Computed properties of Sb6SSe2Te6 (Cm)

The starting structure is that of Sb2SeTe2 (R3m), with 1/3 of the Se replaced by S in one ordered arrangement.

VASP relaxed the cell in PBE+D3(BJ), with PBE PAW potentials (S, Se, Sb, Te), a 370 eV cutoff, Gaussian smearing of 0.02 eV. That geometry also served for the hybrid HSE06@PBE (GPAW). A copy was also relaxed with the machine-learned potential SevenNet-l3i5+D3(BJ).

Computing times, on virtual CPUs of a shared server
Method | k-points | One run
PBE+D3(BJ) (VASP) | 4×4×3 | not given
r2SCAN+D3(BJ) (VASP) | 4×4×3 | not given
HSE06@PBE (GPAW) | 2×2×2 | 2 min on 4 CPUs
SevenNet-l3i5+D3(BJ) | n/a | under 1 s on 1 CPU
One run is the wall time to compute the 15-atom cell from scratch, at fixed geometry with those k-points, plus any analysis of its bands, orbitals and charges, which differs between methods.

Spin-orbit coupling is left out of the properties listed below, though the crystal holds Te. The formation energy's elemental references include the S8 molecule.

Band gap (eV): PBE+D3(BJ) gives 0.29, HSE06@PBE gives 0.45
Formation energy (eV/atom): PBE+D3(BJ) gives −0.164, SevenNet-l3i5+D3(BJ) gives −0.180
Volume per atom (Å³): PBE+D3(BJ) gives 29.27, SevenNet-l3i5+D3(BJ) gives 28.91
Bulk modulus (GPa): SevenNet-l3i5+D3(BJ) gives 46

The PBE+D3(BJ) gap is so narrow that the bands may be crossed or inverted.

At 0 K, SevenNet-l3i5+D3(BJ) finds no imaginary vibration in a supercell of 60 atoms.

Monoclinic, Cm (No. 8), with a = 7.233 Å, b = 12.527 Å, c = 9.986 Å, β = 103.9°
S 2a (0.218, 0, 0.650)
Se 4b (0.212, 0.3332, 0.634)
Sb 2a (0.400, 0, 0.201), 2a (0.589, 0, 0.786), 4b (0.400, 0.3331, 0.203), 4b (0.099, 0.1639, 0.787)
Te 2a (0.794, 0, 0.383), 2a (0.994, 0, 0.990), 4b (0.293, 0.1653, 0.383), 4b (0.498, 0.1681, 0.989)